Relaxed structures from a DFT study of interstitial B in HfO2 (P21/c)

They can include metastable forms and reference structures, such as a clean host or a free molecule. Learned potentials proposed many of the starting structures, and made any amorphous part.

A periodic cell (BHf48O96, charge +1), relaxed in r2SCAN:
145
Lattice="-4.249 10.3634 -5.2171 -4.249 -10.3634 -5.2171 -6.8419 0 10.4537" pbc="T T T"
Hf -7.89 0.209 -8.817
O -8.726 -1.319 -7.675
O -6.908 0.891 -7.056
O -6.864 -4.308 -7.015
Hf -10.323 -0.22 -6.671
Hf -8.046 -2.81 -6.277
Hf -8.051 2.4 -6.258
O -6.325 -1.699 -6.057
O -6.328 3.472 -5.995
O -4.456 -9.077 -5.276
O -4.495 -3.926 -5.345
O -9.614 1.254 -5.303
O -4.502 1.26 -5.33
O -4.496 6.428 -5.323
O -9.133 -1.258 -5.081
O -7.29 -3.449 -4.413
O -7.291 1.72 -4.401
O -7.303 6.894 -4.409
Hf -5.617 -7.502 -4.122
Hf -5.575 -2.371 -4.128
Hf -10.702 -2.345 -4.077
Hf -5.583 2.824 -4.111
Hf -5.612 7.967 -4.133
Hf -3.351 -4.97 -3.691
Hf -8.483 -4.95 -3.683
Hf -8.486 0.21 -3.665
Hf -3.35 0.217 -3.676
Hf -8.481 5.395 -3.668
Hf -3.353 5.41 -3.692
O -6.757 -6.022 -3.408
O -6.739 -0.866 -3.418
O -11.866 -0.845 -3.384
O -6.757 4.319 -3.393
O -5.031 -8.99 -2.676
O -10.046 -3.847 -2.706
O -4.917 -3.844 -2.728
O -10.024 1.346 -2.701
O -4.907 1.344 -2.718
O -4.92 6.534 -2.713
O -4.446 -6.509 -2.479
O -9.535 -1.332 -2.478
O -4.429 -1.335 -2.49
O -9.559 3.862 -2.469
O -4.436 3.861 -2.487
O -7.717 -4.315 -1.804
O -2.602 -4.316 -1.812
O -12.854 0.898 -1.803
O -7.695 0.869 -1.799
O -2.601 0.879 -1.79
O -7.727 6.064 -1.785
Hf -6.016 -5.397 -1.505
Hf -5.994 -0.219 -1.517
Hf -6.002 4.983 -1.507
Hf -11.148 -0.193 -1.401
Hf -8.876 -2.793 -1.097
Hf -3.794 -2.815 -1.087
Hf -8.842 2.386 -1.105
Hf -3.791 2.385 -1.078
Hf -8.919 7.554 -1.063
O -12.216 -1.916 -0.928
O -7.186 -6.903 -0.787
O -7.143 -1.738 -0.81
O -2.075 -1.729 -0.806
O -7.15 3.48 -0.783
O -2.061 3.474 -0.803
O -7.212 8.644 -0.765
O -10.458 -3.927 -0.102
O -5.351 -3.932 -0.107
O -5.342 1.258 -0.11
O -10.342 1.369 -0.117
O -10.484 6.447 -0.102
O -5.36 6.447 -0.098
O -9.992 -6.434 0.132
O -4.877 -6.441 0.142
O -9.848 -1.302 0.111
O -4.855 -1.258 0.128
O -4.848 3.936 0.127
O -9.971 3.966 0.135
B -12.329 0.111 0.734
O -8.167 -8.638 0.82
O -8.133 -3.483 0.808
O -13.28 -3.413 0.849
O -13.073 1.341 0.773
O -8.113 1.72 0.825
O -3.045 1.729 0.815
O -8.17 6.923 0.844
Hf -11.493 -2.4 1.006
Hf -6.445 -7.569 1.114
Hf -6.436 -2.375 1.093
Hf -6.423 2.811 1.102
Hf -11.444 2.866 1.102
Hf -9.318 -4.959 1.532
Hf -9.321 0.217 1.509
Hf -4.228 0.219 1.534
Hf -9.311 5.419 1.546
O -12.825 -0.777 1.712
O -7.633 -6.077 1.849
O -7.62 -0.879 1.819
O -2.496 -0.859 1.82
O -12.755 4.227 1.84
O -7.602 4.322 1.815
O -5.803 -3.853 2.512
O -10.89 -3.841 2.485
O -10.933 1.331 2.493
O -5.793 1.336 2.509
O -10.912 6.507 2.507
O -10.418 -6.526 2.74
O -10.524 -1.315 2.713
O -5.307 -1.338 2.74
O -10.408 3.84 2.732
O -5.297 3.851 2.74
O -10.422 9.024 2.76
O -8.602 -4.313 3.434
O -8.617 0.855 3.42
O -3.506 0.86 3.44
O -8.632 5.979 3.462
Hf -11.991 -5.384 3.702
Hf -6.888 -5.397 3.713
Hf -6.878 -0.216 3.705
Hf -11.987 4.957 3.719
Hf -6.871 4.959 3.705
Hf -11.992 -0.172 3.77
Hf -9.794 -7.974 4.103
Hf -9.781 -2.8 4.134
Hf -9.764 7.532 4.139
Hf -9.752 2.374 4.153
Hf -4.661 2.379 4.154
O -8.074 -1.713 4.427
O -8.039 3.438 4.42
O -8.076 -6.918 4.49
O -6.233 1.257 5.12
O -10.848 3.922 5.35
O -10.826 -6.456 5.363
O -5.757 -1.257 5.352
O -10.858 -1.244 5.35
O -10.883 9.119 5.372
O -9.028 -3.472 6.028
O -9.031 1.721 6.04
Hf -7.313 -2.378 6.316
Hf -7.308 2.804 6.311
Hf -5.073 0.209 6.757
O -8.473 4.327 7.028
O -8.481 -0.873 7.055
O -6.669 1.339 7.74
Hf -7.741 -0.224 8.933

A periodic cell (BHf48O96, charge -1), relaxed in r2SCAN:
145
Lattice="-4.249 10.3634 -5.2171 -4.249 -10.3634 -5.2171 -6.8419 0 10.4537" pbc="T T T"
Hf -7.603 0.22 -8.911
O -8.686 -1.313 -7.702
O -6.829 -4.278 -7.033
O -6.853 0.875 -7.039
Hf -10.257 -0.209 -6.732
Hf -8.003 -2.784 -6.298
Hf -8.03 2.359 -6.291
O -6.303 -1.702 -6.01
O -6.347 3.45 -5.973
O -4.498 -9.109 -5.337
O -4.486 -3.932 -5.332
O -4.492 1.244 -5.315
O -9.626 1.258 -5.333
O -4.495 6.443 -5.343
O -9.119 -1.257 -5.091
O -7.272 -3.463 -4.402
O -7.299 1.629 -4.437
Hf -5.593 -7.563 -4.15
Hf -10.693 -2.395 -4.134
Hf -5.557 -2.378 -4.123
Hf -5.58 8.011 -4.141
Hf -5.667 2.792 -3.972
Hf -8.465 -4.964 -3.697
Hf -3.357 -4.979 -3.685
Hf -8.481 0.175 -3.662
Hf -3.344 0.214 -3.699
Hf -8.473 5.434 -3.695
Hf -3.326 5.396 -3.735
O -6.664 4.539 -3.533
O -6.759 -6.064 -3.412
O -11.871 -0.881 -3.415
O -6.743 -0.879 -3.41
O -4.932 -9.029 -2.731
O -10.046 -3.886 -2.726
O -4.929 -3.866 -2.722
O -10.06 1.332 -2.731
O -4.868 1.258 -2.718
O -4.873 6.569 -2.736
O -4.449 -6.526 -2.49
O -9.6 -1.406 -2.502
O -4.437 -1.362 -2.495
O -9.594 3.871 -2.488
O -4.226 3.934 -2.534
B -6.858 2.935 -1.893
O -7.741 -4.351 -1.794
O -2.619 -4.319 -1.789
O -12.84 0.857 -1.79
O -2.6 0.887 -1.803
O -7.703 6.084 -1.822
O -7.926 0.531 -1.649
Hf -5.884 5.036 -1.607
Hf -6.002 -5.41 -1.521
Hf -11.121 -0.243 -1.509
Hf -6.06 -0.245 -1.51
Hf -8.903 -2.834 -1.077
Hf -3.789 -2.804 -1.088
Hf -8.946 2.344 -1.12
Hf -3.854 2.404 -1.123
Hf -8.892 7.547 -1.081
O -7.183 -6.908 -0.797
O -7.127 -1.851 -0.822
O -12.294 -1.725 -0.797
O -2.067 -1.717 -0.818
O -2.084 3.467 -0.81
O -7.317 3.647 -0.764
O -7.182 8.646 -0.8
O -10.472 -3.939 -0.105
O -5.351 -3.937 -0.107
O -10.522 1.202 -0.081
O -5.437 1.285 -0.126
O -10.469 6.432 -0.106
O -5.311 6.454 -0.109
O -9.984 -6.446 0.128
O -4.869 -6.442 0.132
O -9.965 -1.284 0.122
O -4.885 -1.232 0.118
O -10.019 3.916 0.139
O -4.9 3.918 0.117
O -8.163 -8.643 0.818
O -8.168 -3.465 0.833
O -13.253 -3.439 0.801
O -3.078 -3.382 0.815
O -13.281 1.721 0.817
O -3.084 1.73 0.785
O -8.162 1.759 0.796
O -8.16 6.883 0.81
Hf -6.439 -7.551 1.095
Hf -11.546 -2.367 1.099
Hf -6.443 -2.386 1.094
Hf -11.56 2.798 1.107
Hf -6.431 2.804 1.156
Hf -9.344 -4.972 1.543
Hf -9.326 0.227 1.513
Hf -4.223 0.221 1.519
Hf -9.348 5.385 1.537
O -7.634 -6.054 1.812
O -12.724 -0.868 1.821
O -7.601 -0.854 1.785
O -2.499 -0.844 1.798
O -12.743 4.291 1.845
O -7.627 4.298 1.827
O -10.896 -3.834 2.51
O -5.799 -3.838 2.509
O -10.898 1.336 2.515
O -5.794 1.339 2.504
O -10.905 6.508 2.505
O -10.411 -6.522 2.748
O -10.408 -1.322 2.737
O -5.304 -1.329 2.735
O -10.426 3.844 2.749
O -5.308 3.833 2.74
O -10.413 9.025 2.738
O -8.599 -4.317 3.432
O -8.591 0.872 3.413
O -3.485 0.869 3.414
O -8.595 6.046 3.426
Hf -11.993 -5.404 3.71
Hf -6.885 -5.404 3.712
Hf -11.973 -0.199 3.717
Hf -6.882 -0.222 3.703
Hf -6.883 4.958 3.712
Hf -12.005 4.925 3.751
Hf -9.768 -7.999 4.146
Hf -9.771 -2.808 4.147
Hf -9.77 7.554 4.141
Hf -9.795 2.375 4.172
Hf -4.647 2.367 4.154
O -8.059 -6.909 4.429
O -8.045 -1.73 4.416
O -8.051 3.45 4.424
O -6.219 1.246 5.108
O -5.742 -1.262 5.345
O -10.85 9.111 5.349
O -10.855 -6.444 5.356
O -10.833 -1.269 5.351
O -10.857 3.916 5.352
O -9.02 -3.472 6.041
O -9.008 1.717 6.038
Hf -7.3 -2.385 6.319
Hf -7.301 2.805 6.315
Hf -5.08 0.206 6.753
O -8.468 -0.878 7.035
O -8.424 4.35 7.005
O -6.647 1.331 7.719
Hf -7.746 -0.205 8.921

A periodic cell (BHf48O96, atomic moments summing to 0.7 μB), relaxed in r2SCAN:
145
Lattice="-4.249 10.3634 -5.2171 -4.249 -10.3634 -5.2171 -6.8419 0 10.4537" pbc="T T T"
Hf -7.818 0.174 -8.866
O -8.73 -1.328 -7.681
O -6.871 -4.311 -7.017
O -6.91 0.883 -7.02
Hf -10.305 -0.215 -6.696
Hf -8.057 -2.809 -6.283
Hf -8.057 2.38 -6.266
O -6.33 -1.708 -6.053
O -6.341 3.479 -5.986
O -4.457 -9.089 -5.306
O -4.497 -3.926 -5.35
O -9.62 1.249 -5.308
O -4.505 1.258 -5.318
O -4.499 6.412 -5.32
O -9.141 -1.26 -5.085
O -7.293 -3.458 -4.419
O -7.302 1.72 -4.394
O -7.314 6.877 -4.421
Hf -5.596 -7.528 -4.119
Hf -5.584 -2.369 -4.133
Hf -10.713 -2.336 -4.07
Hf -5.593 2.821 -4.111
Hf -5.628 7.958 -4.13
Hf -8.485 -4.954 -3.684
Hf -3.35 -4.967 -3.685
Hf -8.499 0.206 -3.663
Hf -3.358 0.22 -3.674
Hf -8.494 5.391 -3.67
Hf -3.357 5.415 -3.695
O -6.763 -6.043 -3.411
O -6.748 -0.869 -3.417
O -11.888 -0.842 -3.382
O -6.77 4.311 -3.383
O -5.013 -8.99 -2.693
O -10.05 -3.846 -2.701
O -4.921 -3.839 -2.734
O -4.916 1.344 -2.713
O -10.014 1.361 -2.708
O -4.928 6.526 -2.713
O -4.451 -6.503 -2.47
O -9.542 -1.328 -2.485
O -4.442 -1.331 -2.492
O -9.563 3.871 -2.462
O -4.442 3.863 -2.489
O -12.828 0.988 -1.86
O -7.722 -4.3 -1.815
O -2.604 -4.306 -1.81
O -7.701 0.873 -1.797
O -2.605 0.879 -1.796
O -7.729 6.074 -1.786
Hf -6.026 -5.4 -1.511
Hf -6.004 -0.221 -1.517
Hf -6.009 4.978 -1.505
Hf -11.214 -0.193 -1.386
Hf -8.904 -2.787 -1.096
Hf -3.809 -2.817 -1.09
Hf -8.861 2.378 -1.101
Hf -3.793 2.383 -1.078
Hf -8.918 7.563 -1.064
O -12.172 -1.983 -0.966
O -7.196 -6.89 -0.788
O -7.162 -1.733 -0.807
O -2.111 -1.724 -0.805
O -7.163 3.481 -0.779
O -2.06 3.469 -0.81
O -7.215 8.66 -0.759
O -10.461 -3.934 -0.089
O -5.365 -3.937 -0.111
O -5.347 1.256 -0.109
O -10.354 1.356 -0.108
O -5.368 6.442 -0.096
O -9.994 -6.437 0.14
O -4.892 -6.446 0.15
O -9.871 -1.294 0.12
O -4.871 -1.259 0.128
O -4.852 3.929 0.125
O -9.971 3.975 0.138
B -12.498 0.106 0.618
O -8.158 -8.647 0.786
O -8.137 -3.492 0.801
O -8.117 1.716 0.827
O -3.04 1.719 0.803
O -8.177 6.925 0.85
O -13.293 -3.388 0.857
O -13.053 1.502 0.855
Hf -11.508 -2.37 1.017
Hf -6.45 -7.565 1.115
Hf -6.45 -2.373 1.093
Hf -6.437 2.811 1.101
Hf -11.459 2.86 1.123
Hf -9.325 -4.955 1.535
Hf -9.347 0.222 1.524
Hf -4.228 0.22 1.528
Hf -9.317 5.416 1.552
O -7.631 -0.887 1.825
O -2.512 -0.873 1.82
O -12.796 -0.767 1.787
O -7.604 4.327 1.818
O -7.641 -6.084 1.857
O -12.753 4.254 1.854
O -10.891 -3.827 2.485
O -5.802 -3.847 2.508
O -5.792 1.334 2.504
O -10.901 1.352 2.534
O -10.91 6.523 2.513
O -10.497 -1.307 2.718
O -5.311 -1.336 2.739
O -10.411 3.85 2.745
O -5.306 3.854 2.742
O -10.424 -6.522 2.756
O -10.414 9.039 2.764
O -8.594 -4.291 3.421
O -8.601 0.863 3.427
O -3.498 0.873 3.421
O -8.651 5.955 3.478
Hf -12 -5.383 3.704
Hf -6.886 -5.392 3.722
Hf -6.885 -0.216 3.703
Hf -11.992 4.952 3.726
Hf -6.876 4.96 3.716
Hf -12.005 -0.175 3.764
Hf -9.782 -7.962 4.13
Hf -9.785 -2.798 4.134
Hf -4.662 2.38 4.144
Hf -9.762 7.54 4.142
Hf -9.758 2.37 4.161
O -8.08 -1.703 4.436
O -8.034 3.431 4.423
O -8.079 -6.873 4.501
O -6.236 -3.903 5.115
O -6.232 1.264 5.118
O -5.762 -1.25 5.35
O -10.834 -6.451 5.378
O -10.863 -1.247 5.353
O -10.85 3.915 5.358
O -10.939 9.067 5.363
O -9.025 -3.476 6.024
O -9.028 1.718 6.046
Hf -7.313 -2.375 6.315
Hf -7.308 2.804 6.32
Hf -5.084 0.232 6.749
O -8.471 4.339 7.018
O -8.489 -0.881 7.059
O -6.676 1.338 7.74
Hf -7.746 -0.233 8.937

A periodic cell (BHf48O96, charge +2, atomic moments summing to 0.7 μB), relaxed in r2SCAN:
145
Lattice="-4.249 10.3634 -5.2171 -4.249 -10.3634 -5.2171 -6.8419 0 10.4537" pbc="T T T"
Hf -7.909 0.194 -8.817
O -8.712 -1.322 -7.689
O -6.894 0.871 -7.094
O -6.862 -4.321 -7.016
Hf -10.332 -0.226 -6.682
Hf -8.035 -2.82 -6.288
Hf -8.041 2.392 -6.276
O -6.315 -1.701 -6.094
O -6.319 3.459 -6.013
O -4.45 -9.085 -5.285
O -4.491 -3.932 -5.349
O -9.606 1.249 -5.319
O -4.495 1.256 -5.341
O -4.487 6.431 -5.324
O -9.129 -1.264 -5.096
O -7.288 -3.449 -4.424
O -7.279 1.709 -4.424
O -7.309 6.887 -4.417
Hf -5.619 -7.51 -4.136
Hf -10.687 -2.372 -4.108
Hf -5.57 -2.376 -4.142
Hf -5.577 2.82 -4.12
Hf -5.62 7.953 -4.139
Hf -8.48 -4.953 -3.692
Hf -3.354 -4.972 -3.696
Hf -8.466 0.206 -3.693
Hf -3.347 0.212 -3.681
Hf -8.481 5.384 -3.68
Hf -3.356 5.397 -3.69
O -6.756 -6.024 -3.417
O -11.861 -0.86 -3.405
O -6.737 -0.872 -3.431
O -6.755 4.311 -3.406
O -5.026 -8.998 -2.69
O -10.041 -3.848 -2.711
O -4.919 -3.847 -2.737
O -10.026 1.328 -2.718
O -4.91 1.339 -2.727
O -4.92 6.527 -2.716
O -4.442 -6.518 -2.494
O -9.539 -1.337 -2.488
O -4.432 -1.34 -2.499
O -9.555 3.843 -2.48
O -4.434 3.857 -2.493
O -7.72 -4.308 -1.806
O -2.605 -4.322 -1.813
O -12.839 0.899 -1.815
O -7.705 0.866 -1.811
O -2.603 0.873 -1.796
O -7.731 6.05 -1.795
Hf -6.013 -5.4 -1.517
Hf -11.116 -0.207 -1.513
Hf -5.994 -0.221 -1.527
Hf -6.008 4.972 -1.516
Hf -8.874 -2.798 -1.094
Hf -3.797 -2.816 -1.097
Hf -8.858 2.373 -1.103
Hf -3.794 2.377 -1.085
Hf -8.917 7.544 -1.076
O -7.186 -6.905 -0.799
O -12.262 -1.799 -0.847
O -7.167 -1.723 -0.805
O -2.073 -1.739 -0.812
O -7.164 3.462 -0.798
O -2.063 3.462 -0.811
O -7.207 8.629 -0.783
O -10.462 -3.927 -0.107
O -5.359 -3.935 -0.116
O -10.412 1.314 -0.11
O -5.35 1.252 -0.116
O -10.478 6.439 -0.103
O -5.358 6.439 -0.107
O -9.989 -6.436 0.121
O -4.87 -6.448 0.123
O -9.954 -1.261 0.123
O -4.861 -1.263 0.119
O -4.859 3.929 0.119
O -9.956 3.957 0.13
B -12.387 0.263 0.692
O -8.163 -8.646 0.809
O -8.151 -3.469 0.806
O -13.105 1.432 0.754
O -8.136 1.721 0.813
O -3.049 1.726 0.809
O -8.16 6.916 0.826
O -13.28 -3.406 0.865
Hf -11.475 -2.487 1.038
Hf -6.439 -7.574 1.092
Hf -6.43 -2.384 1.087
Hf -6.423 2.809 1.092
Hf -11.43 2.902 1.107
Hf -9.3 -4.981 1.528
Hf -9.291 0.215 1.523
Hf -4.226 0.213 1.523
Hf -9.305 5.431 1.546
O -12.704 -0.711 1.596
O -7.619 -6.08 1.834
O -7.617 -0.887 1.819
O -2.487 -0.859 1.81
O -12.748 4.241 1.836
O -7.606 4.316 1.813
O -10.882 -3.88 2.493
O -5.801 -3.86 2.503
O -10.932 1.327 2.471
O -5.797 1.331 2.498
O -10.905 6.511 2.51
O -10.413 -6.529 2.725
O -10.527 -1.348 2.717
O -5.308 -1.344 2.731
O -5.296 3.848 2.727
O -10.397 3.852 2.734
O -10.418 9.028 2.754
O -8.591 -4.319 3.426
O -8.616 0.85 3.423
O -3.512 0.854 3.433
O -8.6 6.032 3.452
Hf -11.991 -5.398 3.703
Hf -6.876 -5.399 3.704
Hf -6.87 -0.222 3.707
Hf -11.986 4.963 3.719
Hf -6.867 4.955 3.691
Hf -11.97 -0.173 3.764
Hf -9.791 -7.96 4.083
Hf -9.767 -2.811 4.141
Hf -4.66 2.378 4.142
Hf -9.77 7.553 4.146
Hf -9.749 2.377 4.152
O -8.066 -1.718 4.426
O -8.041 3.446 4.414
O -8.065 -6.909 4.481
O -6.231 1.254 5.115
O -10.824 -6.461 5.35
O -5.75 -1.26 5.345
O -10.853 -1.247 5.346
O -10.846 3.921 5.346
O -10.881 9.113 5.372
O -9.024 -3.475 6.029
O -9.03 1.722 6.035
Hf -7.31 -2.382 6.315
Hf -7.31 2.803 6.304
Hf -5.083 0.211 6.744
O -8.477 -0.875 7.048
O -8.47 4.325 7.023
O -6.663 1.336 7.734
Hf -7.747 -0.227 8.927

A periodic cell (BHf24O48, charge +3), relaxed in r2SCAN:
73
Lattice="5.9776 -5.1817 -5.2301 5.9776 5.1817 -5.2301 3.3847 0 10.4407" pbc="T T T"
O 8.456 0.74 -6.939
Hf 10.283 -0.137 -6.815
O 9.193 -2.05 -6.383
Hf 7.293 2.344 -6.294
O 10.879 1.234 -5.333
O 6.251 3.934 -5.169
O 6.226 -1.287 -5.127
O 11.256 -1.292 -5.127
O 8.027 -3.398 -4.453
O 8.043 1.736 -4.399
Hf 9.818 -2.475 -4.069
Hf 9.78 2.765 -4.109
Hf 6.991 0.139 -3.756
Hf 11.981 0.199 -3.699
O 8.655 -0.861 -3.553
O 5.309 -3.844 -2.705
O 10.39 1.308 -2.715
O 5.821 -1.326 -2.516
O 10.869 -1.348 -2.482
O 5.864 3.865 -2.539
O 4.77 1.629 -2.439
O 7.44 0.835 -1.87
O 7.644 -4.332 -1.83
O 12.722 0.858 -1.822
B 3.587 1.957 -1.762
O 2.61 0.958 -1.741
Hf 14.438 -0.234 -1.579
Hf 9.337 -0.205 -1.519
Hf 4.315 -0.439 -1.447
Hf 6.504 -2.847 -1.068
Hf 6.481 2.428 -1.018
O 3.064 -1.801 -0.817
O 8.181 -1.722 -0.829
O 8.186 3.433 -0.811
O 4.825 1.172 -0.057
O 9.947 1.239 -0.113
O 5.4 -1.327 0.129
O 10.468 -1.254 0.116
O 7.211 -3.488 0.803
O 7.163 1.728 0.822
O 12.236 1.754 0.853
Hf 8.911 -2.386 1.082
Hf 8.919 2.787 1.104
Hf 0.937 0.196 1.524
Hf 11.109 0.19 1.538
Hf 6.028 0.172 1.554
O 12.89 -0.79 1.732
O 7.743 -0.873 1.811
O 2.664 -0.849 1.77
O 7.726 4.298 1.783
O 9.608 -3.875 2.526
O 4.446 1.321 2.535
O 9.549 1.331 2.546
O 4.94 -1.362 2.734
O 10.026 -1.352 2.732
O 10.076 3.847 2.703
O 6.731 0.848 3.444
Hf 3.375 -0.234 3.699
Hf 8.436 -0.198 3.705
Hf 5.576 -2.827 4.144
Hf 10.46 -2.795 4.178
Hf 5.554 2.368 4.16
O 7.303 -1.746 4.432
O 7.292 3.444 4.369
O 9.061 -3.949 5.12
O 4 1.234 5.125
O 9.105 1.233 5.216
O 4.505 -1.265 5.333
O 6.298 1.753 6.057
Hf 8.037 2.896 6.196
Hf 7.978 -2.388 6.319
Hf 5.137 0.173 6.692
O 6.877 -0.851 7.076

A periodic cell (BHf24O48, charge -1), relaxed in r2SCAN:
73
Lattice="5.9776 -5.1817 -5.2301 5.9776 5.1817 -5.2301 3.3847 0 10.4407" pbc="T T T"
O 8.428 0.776 -6.962
Hf 10.18 -0.242 -6.702
Hf 7.318 2.361 -6.285
Hf 7.343 -2.947 -6.228
O 9.031 -1.755 -5.951
O 10.84 1.269 -5.297
O 6.236 -1.303 -5.086
O 11.392 -1.211 -5.121
O 6.109 3.829 -5.086
O 8.026 1.798 -4.339
O 8.075 -3.412 -4.183
Hf 9.803 2.789 -4.17
Hf 9.863 -2.37 -4.141
Hf 6.655 -4.997 -3.697
Hf 6.884 0.172 -3.682
Hf 12.024 0.231 -3.695
O 8.657 -0.841 -3.429
O 5.178 -3.819 -2.656
O 5.373 1.331 -2.746
O 10.447 1.338 -2.725
O 5.825 -1.331 -2.494
O 10.946 -1.336 -2.516
O 5.763 3.833 -2.482
O 2.697 1.242 -2.155
O 7.535 -4.36 -1.776
O 7.661 0.834 -1.797
O 12.754 0.883 -1.802
Hf 9.361 -0.235 -1.531
Hf 14.469 -0.233 -1.51
Hf 4.064 -0.076 -1.401
Hf 6.419 -2.775 -1.09
Hf 6.522 2.37 -1.14
O 3.117 -1.865 -0.855
O 8.239 3.45 -0.89
O 8.19 -1.749 -0.816
O 10.004 1.244 -0.127
O 5.087 1.342 -0.134
O 5.394 -1.254 0.142
O 10.492 -1.276 0.121
B 2.6 0.406 0.425
O 7.196 -3.447 0.817
O 7.285 1.727 0.789
O 12.264 1.725 0.835
Hf 8.925 -2.392 1.095
Hf 8.954 2.805 1.083
Hf 6.069 0.227 1.489
Hf 11.133 0.19 1.536
O 2.643 -0.609 1.602
O 7.751 -0.894 1.796
O 12.835 -0.915 1.826
O 7.77 4.314 1.795
O 9.569 -3.914 2.522
O 4.476 1.328 2.492
O 9.577 1.325 2.484
O 10.035 -1.411 2.748
O 4.861 -1.326 2.713
O 10.079 3.839 2.753
O 6.806 0.872 3.344
Hf 8.508 -0.263 3.702
Hf 3.341 -0.151 3.69
Hf 5.573 -2.803 4.146
Hf 5.61 2.348 4.085
O 7.264 3.465 4.397
O 7.261 -1.678 4.457
O 9.145 1.194 5.098
O 3.988 1.259 5.095
O 8.993 -3.903 5.164
O 4.511 -1.246 5.328
O 6.367 1.608 5.842
Hf 7.994 2.73 6.315
Hf 8.016 -2.335 6.371
Hf 5.159 0.225 6.717
O 6.813 -0.878 7.104

A periodic cell (BHf24O48, atomic moments summing to 0.7 μB), relaxed in r2SCAN:
73
Lattice="5.9776 -5.1817 -5.2301 5.9776 5.1817 -5.2301 3.3847 0 10.4407" pbc="T T T"
O 8.475 0.901 -7.099
Hf 10.168 -0.168 -6.763
Hf 7.313 -2.802 -6.332
Hf 7.301 2.365 -6.315
O 9.017 -1.7 -6.032
O 10.877 1.251 -5.367
O 11.29 -1.257 -5.101
O 6.21 -1.236 -5.118
O 6.238 3.919 -5.089
O 8.067 1.604 -4.511
O 7.966 -3.347 -4.399
Hf 9.724 -2.365 -4.123
Hf 9.676 2.79 -4.028
Hf 6.843 0.196 -3.731
Hf 12.032 0.226 -3.75
O 8.572 -0.858 -3.367
O 10.54 1.244 -2.762
O 5.301 -3.809 -2.742
O 5.343 1.331 -2.718
O 10.929 -1.371 -2.506
O 5.806 -1.299 -2.493
O 5.712 3.905 -2.493
B 8.388 2.491 -2.029
O 7.611 -4.353 -1.795
O 2.493 0.869 -1.808
O 12.787 0.885 -1.84
O 7.835 1.093 -1.785
Hf 4.183 -0.272 -1.492
Hf 9.433 -0.27 -1.521
Hf 14.458 -0.215 -1.549
Hf 6.427 -2.797 -1.089
Hf 6.226 2.42 -1.06
O 8.086 3.377 -0.86
O 3.023 -1.749 -0.792
O 8.168 -1.696 -0.823
O 4.769 1.234 -0.106
O 9.998 1.224 -0.12
O 5.383 -1.258 0.087
O 10.497 -1.287 0.096
O 7.212 -3.454 0.776
O 7.146 1.719 0.77
O 12.298 1.721 0.76
Hf 8.913 -2.374 1.063
Hf 8.891 2.761 1.108
Hf 0.904 0.243 1.516
Hf 6.002 0.187 1.484
Hf 11.126 0.215 1.494
O 2.74 -0.601 1.62
O 7.751 -0.869 1.778
O 12.811 -0.877 1.776
O 7.748 4.283 1.773
O 9.563 -3.857 2.452
O 4.449 1.337 2.499
O 9.539 1.329 2.483
O 5.045 -1.297 2.706
O 10.044 -1.335 2.713
O 10.044 3.838 2.711
O 6.78 0.881 3.381
Hf 3.402 -0.211 3.601
Hf 8.462 -0.224 3.675
Hf 5.567 -2.814 4.103
Hf 5.608 2.34 4.125
O 7.287 -1.716 4.406
O 7.319 3.456 4.411
O 9.124 -3.927 5.075
O 4.031 1.224 5.072
O 9.1 1.256 5.1
O 4.426 -1.295 5.304
O 6.331 1.698 6.021
Hf 8.024 -2.372 6.282
Hf 8.034 2.821 6.299
Hf 5.133 0.198 6.728
O 6.845 -0.899 7.037

A periodic cell (BHf24O48, charge +3), relaxed in HSE06:
73
Lattice="5.9776 -5.1817 -5.2301 5.9776 5.1817 -5.2301 3.3847 0 10.4407" pbc="T T T"
O 8.441 0.842 -7.001
Hf 10.177 -0.184 -6.78
Hf 7.322 -2.79 -6.367
Hf 7.294 2.382 -6.295
O 9.032 -1.708 -6.016
O 10.86 1.245 -5.33
O 11.373 -1.26 -5.163
O 6.252 -1.261 -5.129
O 6.223 3.932 -5.111
O 8.215 -3.552 -4.349
O 8.002 1.84 -4.326
Hf 9.832 2.716 -4.195
Hf 9.816 -2.113 -4.139
Hf 6.732 -4.991 -3.689
Hf 6.838 0.235 -3.682
Hf 12.062 0.238 -3.697
O 8.603 -0.764 -3.447
O 5.282 -3.841 -2.734
O 10.452 1.314 -2.726
O 5.284 1.348 -2.623
O 5.807 -1.351 -2.549
O 10.925 -1.354 -2.51
O 5.817 3.861 -2.535
O 7.584 -4.421 -1.816
O 2.481 0.832 -1.8
O 7.592 0.825 -1.772
O 12.766 0.873 -1.825
Hf 4.196 -0.311 -1.592
Hf 9.34 -0.194 -1.507
Hf 14.484 -0.207 -1.55
Hf 6.485 -2.81 -1.109
Hf 6.518 2.411 -1.13
O 3.093 -1.824 -0.859
O 8.216 -1.769 -0.86
O 8.208 3.392 -0.926
O 9.966 1.255 -0.104
O 5.429 -1.316 0.076
O 10.494 -1.246 0.108
O 4.418 0.974 0.121
O 7.22 -3.465 0.776
O 7.03 1.736 0.756
O 12.3 1.712 0.781
Hf 8.934 -2.384 1.062
Hf 8.893 2.76 1.094
B 3.367 0.715 1.15
O 2.814 -0.567 1.502
Hf 6.066 0.114 1.537
Hf 11.126 0.219 1.527
O 7.766 -0.865 1.783
O 12.854 -0.859 1.801
O 7.751 4.29 1.785
O 4.17 1.262 2.343
O 9.558 -3.851 2.477
O 9.513 1.326 2.503
O 4.865 -1.338 2.719
O 10.04 -1.347 2.716
O 10.042 3.825 2.718
O 6.653 0.85 3.392
Hf 8.477 -0.215 3.708
Hf 3.379 -0.204 3.786
Hf 5.579 -2.82 4.139
Hf 5.645 2.435 4.194
O 7.293 -1.721 4.389
O 7.331 3.461 4.43
O 9.209 -3.908 5.124
O 9.101 1.247 5.144
O 4.044 1.253 5.081
O 4.451 -1.276 5.358
O 6.314 1.744 6.054
Hf 8.038 -2.37 6.265
Hf 8.038 2.79 6.329
Hf 5.141 0.199 6.747
O 6.863 -0.87 6.98
